Crystal record: Ba4C4BrCl (C2)

Ba4C4BrCl was derived from Ba2C2I (P-1) by replacing I by Br, then replacing 50% of the Br by Cl in an ordered pattern.

The geometry is from r2SCAN (VASP, 520 eV cutoff) under symmetry constraints. Values from PBEsol (VASP) and the machine-learned potential MACE-MPA-0 follow a separate relaxation.

Computing times, on virtual CPUs of a shared Intel Xeon server
Method | k-points | One run
r2SCAN (VASP) | 7×4×7 | not given
r2SCAN (GPAW) | 7×4×7 | 11 min on 8 CPUs
PBEsol (VASP) | 7×4×7 | not given
SCAN (VASP) | 7×4×7 | not given
TM (VASP) | 7×4×7 | not given
HSE06 (VASP) | 8×4×8 | not given
MACE-MPA-0 | n/a | under 1 s on 1 CPU
One run is the wall time to compute the 10-atom cell from scratch, at fixed geometry with those k-points, plus any analysis of its bands, orbitals and charges, which differs between methods. HSE06 (VASP) takes its exact exchange from every second k-point along each axis.

The formation energy's elemental references include the Br2 molecule and diamond-cubic C. The density of states is a broadened average over interpolated bands, and can be 20% or more from the value at the Fermi level itself. The k-mesh alone can make changes of about 3% in the density of states, so its trend here is hardly resolved. A review of the runs doubts the density of states, as the average over energy may be far from the value at the Fermi level itself, and can even change the other way.

The crystal is monoclinic (C2). Its primitive cell in JSON:
{"lattice_angstrom": [[4.6057, -0.0849, 0.0944], [0.1406, 7.7169, 0.0792], [2.1742, 1.5283, 7.7327]], "species": ["C", "C", "C", "C", "Cl", "Br", "Ba", "Ba", "Ba", "Ba"], "fractional": [[0.1262, 0.9744, 0.4505], [0.8801, 0.0243, 0.5421], [0.4222, 0.4757, 0.4579], [0.5767, 0.5256, 0.5495], [0.2869, 0.75, 0.0], [0.7048, 0.25, 0.0], [0.0547, 0.3631, 0.2828], [0.9447, 0.6447, 0.7217], [0.3374, 0.1369, 0.7172], [0.6663, 0.8553, 0.2783]]}

At 0 K, MACE-MPA-0 finds no imaginary vibration in a supercell of 80 atoms.

Method | Formation energy (eV/atom) | Volume per atom (Å³) | Bulk modulus (GPa) | Density of states within 0.4 eV of E_F (states/eV per atom)
r2SCAN | −1.007 | 27.28 | n/a | 0.36
PBEsol | −0.766 | 26.04 | n/a | 0.36
MACE-MPA-0 | −0.835 | 27.21 | 33 | n/a

It has no band gap in r2SCAN, and the states at the Fermi level are mainly Ba d and C p. It has none in HSE06 either.